Relaxed structures: MgTaCo2

Biaxial strain was applied to MgTaCo2 in the (001) plane. Positive strain is tensile. The atoms and the rest of the lattice relaxed, so that the only stress is the imposed one.

MgTaCo2 (P4/mmm), spin-polarized, relaxed in r2SCAN+rVV10:
{"group": "P4/mmm", "cell": {"a": 3.03, "c": 6.169}, "sites": [["Co", "2h", 0.5, 0.5, 0.2738], ["Mg", "1a", 0, 0, 0], ["Ta", "1b", 0, 0, 0.5]]}

MgTaCo2 (P4/mmm), spin-polarized, relaxed in HISS (doubtful):
{"group": "P4/mmm", "cell": {"a": 3.09, "c": 6.42}, "sites": [["Co", "2h", 0.5, 0.5, 0.2728], ["Mg", "1a", 0, 0, 0], ["Ta", "1b", 0, 0, 0.5]]}

MgTaCo2 (P4/mmm), -0.8% biaxial strain in the (001) plane, spin-polarized, relaxed in r2SCAN:
{"group": "P4/mmm", "cell": {"a": 3.015, "c": 6.238}, "sites": [["Co", "2h", 0.5, 0.5, 0.2747], ["Mg", "1a", 0, 0, 0], ["Ta", "1b", 0, 0, 0.5]]}

MgTaCo2 (P4/mmm), -0.8% biaxial strain in the (001) plane, spin-polarized, relaxed in PBEsol:
{"group": "P4/mmm", "cell": {"a": 2.994, "c": 6.131}, "sites": [["Co", "2h", 0.5, 0.5, 0.2752], ["Mg", "1a", 0, 0, 0], ["Ta", "1b", 0, 0, 0.5]]}

MgTaCo2 (P4/mmm), -0.8% biaxial strain in the (001) plane, spin-polarized, relaxed in r2SCAN+rVV10:
{"group": "P4/mmm", "cell": {"a": 3.006, "c": 6.206}, "sites": [["Co", "2h", 0.5, 0.5, 0.2735], ["Mg", "1a", 0, 0, 0], ["Ta", "1b", 0, 0, 0.5]]}

MgTaCo2 (P4/mmm), -0.8% biaxial strain in the (001) plane, spin-polarized, relaxed in HISS (doubtful):
{"group": "P4/mmm", "cell": {"a": 3.066, "c": 6.46}, "sites": [["Co", "2h", 0.5, 0.5, 0.2719], ["Mg", "1a", 0, 0, 0], ["Ta", "1b", 0, 0, 0.5]]}

MgTaCo2 (P4/mmm), +0.8% biaxial strain in the (001) plane, spin-polarized, relaxed in r2SCAN:
{"group": "P4/mmm", "cell": {"a": 3.064, "c": 6.169}, "sites": [["Co", "2h", 0.5, 0.5, 0.2753], ["Mg", "1a", 0, 0, 0], ["Ta", "1b", 0, 0, 0.5]]}

MgTaCo2 (P4/mmm), +0.8% biaxial strain in the (001) plane, spin-polarized, relaxed in PBEsol:
{"group": "P4/mmm", "cell": {"a": 3.042, "c": 6.017}, "sites": [["Co", "2h", 0.5, 0.5, 0.2748], ["Mg", "1a", 0, 0, 0], ["Ta", "1b", 0, 0, 0.5]]}

MgTaCo2 (P4/mmm), +0.8% biaxial strain in the (001) plane, spin-polarized, relaxed in r2SCAN+rVV10:
{"group": "P4/mmm", "cell": {"a": 3.055, "c": 6.135}, "sites": [["Co", "2h", 0.5, 0.5, 0.274], ["Mg", "1a", 0, 0, 0], ["Ta", "1b", 0, 0, 0.5]]}

MgTaCo2 (P4/mmm), +0.8% biaxial strain in the (001) plane, spin-polarized, relaxed in HISS (doubtful):
{"group": "P4/mmm", "cell": {"a": 3.115, "c": 6.383}, "sites": [["Co", "2h", 0.5, 0.5, 0.2736], ["Mg", "1a", 0, 0, 0], ["Ta", "1b", 0, 0, 0.5]]}

MgTaCo2 (P4/mmm), +1.6% biaxial strain in the (001) plane, spin-polarized, relaxed in r2SCAN (doubtful):
{"group": "P4/mmm", "cell": {"a": 3.088, "c": 6.143}, "sites": [["Co", "2h", 0.5, 0.5, 0.2757], ["Mg", "1a", 0, 0, 0], ["Ta", "1b", 0, 0, 0.5]]}

MgTaCo2 (P4/mmm), +1.6% biaxial strain in the (001) plane, spin-polarized, relaxed in PBEsol:
{"group": "P4/mmm", "cell": {"a": 3.066, "c": 5.919}, "sites": [["Co", "2h", 0.5, 0.5, 0.2734], ["Mg", "1a", 0, 0, 0], ["Ta", "1b", 0, 0, 0.5]]}

MgTaCo2 (P4/mmm), +1.6% biaxial strain in the (001) plane, spin-polarized, relaxed in r2SCAN+rVV10:
{"group": "P4/mmm", "cell": {"a": 3.079, "c": 6.105}, "sites": [["Co", "2h", 0.5, 0.5, 0.2743], ["Mg", "1a", 0, 0, 0], ["Ta", "1b", 0, 0, 0.5]]}

MgTaCo2 (P4/mmm), +1.6% biaxial strain in the (001) plane, spin-polarized, relaxed in HSE06 (doubtful):
{"group": "P4/mmm", "cell": {"a": 3.13, "c": 6.3}, "sites": [["Co", "2h", 0.5, 0.5, 0.2753], ["Mg", "1a", 0, 0, 0], ["Ta", "1b", 0, 0, 0.5]]}

MgTaCo2 (P4/mmm), +1.6% biaxial strain in the (001) plane, other dimensions held, spin-polarized, relaxed in r2SCAN:
{"group": "P4/mmm", "cell": {"a": 3.088, "c": 6.201}, "sites": [["Co", "2h", 0.5, 0.5, 0.2775], ["Mg", "1a", 0, 0, 0], ["Ta", "1b", 0, 0, 0.5]]}

MgTaCo2 (P4/mmm), +1.6% biaxial strain in the (001) plane, other dimensions held, spin-polarized, relaxed in PBEsol:
{"group": "P4/mmm", "cell": {"a": 3.066, "c": 6.079}, "sites": [["Co", "2h", 0.5, 0.5, 0.2778], ["Mg", "1a", 0, 0, 0], ["Ta", "1b", 0, 0, 0.5]]}

MgTaCo2 (P4/mmm), +1.6% biaxial strain in the (001) plane, other dimensions held, spin-polarized, relaxed in r2SCAN+rVV10:
{"group": "P4/mmm", "cell": {"a": 3.079, "c": 6.168}, "sites": [["Co", "2h", 0.5, 0.5, 0.2763], ["Mg", "1a", 0, 0, 0], ["Ta", "1b", 0, 0, 0.5]]}

MgTaCo2 (P4/mmm), +1.6% biaxial strain in the (001) plane, other dimensions held, spin-polarized, relaxed in HISS (doubtful):
{"group": "P4/mmm", "cell": {"a": 3.14, "c": 6.42}, "sites": [["Co", "2h", 0.5, 0.5, 0.2753], ["Mg", "1a", 0, 0, 0], ["Ta", "1b", 0, 0, 0.5]]}
